Crystal record: Ca4Mg4Sn3Ge (I4mm)

Ca4Mg4Sn3Ge was built from CaMgSn (P4/nmm) by replacing 25% of the Sn by Ge in an ordered pattern.

r2SCAN: meta-GGA DFT (our DFT code), gave the structure
HSE06: hybrid DFT (our DFT code), relaxed for itself
PBEsol: plane-wave DFT (our DFT code), relaxed for itself
r2SCAN+SOC: meta-GGA DFT (our DFT code), relaxed for itself

Computing times, on virtual CPUs of a shared AMD EPYC server
Method | k-points | One run
r2SCAN (our DFT code) | 6×6×6 | 2 min on 1 CPU
PBEsol (our DFT code) | 6×6×6 | 78 s on 1 CPU
r2SCAN+SOC (our DFT code) | 6×6×6 | 72 s on 4 CPUs
SCAN+rVV10 (VASP) | 6×6×6 | not given
HSE06 (our DFT code) | 6×6×6 | 62 s on 12 CPUs
One run is the wall time to compute the 12-atom cell from scratch, at fixed geometry with those k-points, plus any analysis of its bands, orbitals and charges, which differs between methods.

Tetragonal, I4mm (No. 107), with a = 6.466 Å, c = 15.237 Å
Mg 8c (0.245, 0.245, 0.2477)
Ca 2a (0, 0, 0.9252), 2a (0, 0, 0.4196), 4b (0, 1/2, 0.0808)
Ge 2a (0, 0, 0.1348)
Sn 2a (0, 0, 0.6295), 4b (0, 1/2, 0.3692)

Property | r2SCAN | HSE06 | PBEsol | r2SCAN+SOC
Band gap (eV) | 0.15 | 0.22 | 0.00 | 0.03
Formation energy (eV/atom) | −0.619 | −0.581 | −0.567 | −0.620
Volume per atom (Å³) | 26.54 | 26.71 | 25.94 | 26.52
Bulk modulus (GPa) | n/a | 43 | 43 | n/a
Shear modulus (GPa) | n/a | 32 | 29 | n/a
Debye temperature from elasticity (K) | n/a | 332 | 312 | n/a

At 0 K, r2SCAN finds no imaginary vibration at the zone centre. Its r2SCAN energy of mixing from CaMgSn and CaMgGe in the P4/nmm structure is +10 meV/atom.